Ca8N2Sb2TeSe (Amm2)

This crystal was derived from Ca4NAsTe (Cmcm) by replacing As by P, then replacing 50% of the Te by Se in an ordered pattern, then replacing P by Sb.

How was it computed?
HSE06: hybrid DFT, gave the structure
r2SCAN: meta-GGA DFT, relaxed for itself
MACE-MPA-0: machine-learned potential, relaxed for itself

Computing times, on virtual CPUs of a shared Intel Xeon server
Method | k-points | One run
HSE06 | 2×2×2 | 3.2 min on 1 CPU
r2SCAN | 4×4×4 | 3.1 min on 2 CPUs
r2SCAN0 | 3×3×3 | 2.7 min on 6 CPUs
MACE-MPA-0 | n/a | 1.3 s on 1 CPU
One run is the wall time to compute the 14-atom cell from scratch, at fixed geometry with those k-points, plus any analysis of its bands, orbitals and charges, which differs between methods. Semilocal runs correct the energies, forces and stresses of HSE06 and r2SCAN0 for a coarse k-mesh, and a single run's time leaves them out.

Spin-orbit coupling is left out of the properties listed below, though the crystal holds Sb and Te. The HSE06 k-mesh is coarse, which can put its gap about 0.1 eV off.

What does the calculation predict?
Property | HSE06 | r2SCAN | MACE-MPA-0
Band gap (eV) | 1.50 | 1.09 | n/a
Formation energy (eV/atom) | −1.353 | −1.482 | −1.286
Volume per atom (Å³) | 25.46 | 25.42 | 25.59
Bulk modulus (GPa) | n/a | n/a | 48

In HSE06 the gap is indirect. r2SCAN0 typically makes a semiconductor's gap 0.7 eV too wide. The hybrid r2SCAN0 in a DFT program disagrees on the band gap, giving 2.37 eV. PBEsol in a DFT program disagrees on the band gap, giving 0.64 eV.

What is known of its stability?
At 0 K, HSE06 finds no imaginary vibration at the zone centre.

Where are the atoms?
data_Ca8N2Sb2TeSe
_symmetry_space_group_name_H-M 'Amm2'
_symmetry_Int_Tables_number 38
_cell_length_a 6.73
_cell_length_b 6.718
_cell_length_c 15.766
_cell_angle_alpha 90
_cell_angle_beta 90
_cell_angle_gamma 90
loop_
_atom_site_label
_atom_site_fract_x
_atom_site_fract_y
_atom_site_fract_z
N1 0.5 0 0.2511
N2 0 0 0.7474
Ca1 0.5 0 0.092
Ca2 0 0 0.9067
Ca3 0.5 0 0.4082
Ca4 0 0 0.596
Ca5 0.2529 0.2519 0.2483
Sb1 0.5 0 0.8928
Sb2 0 0 0.107
Se1 0.5 0 0.612
Te1 0 0 0.3937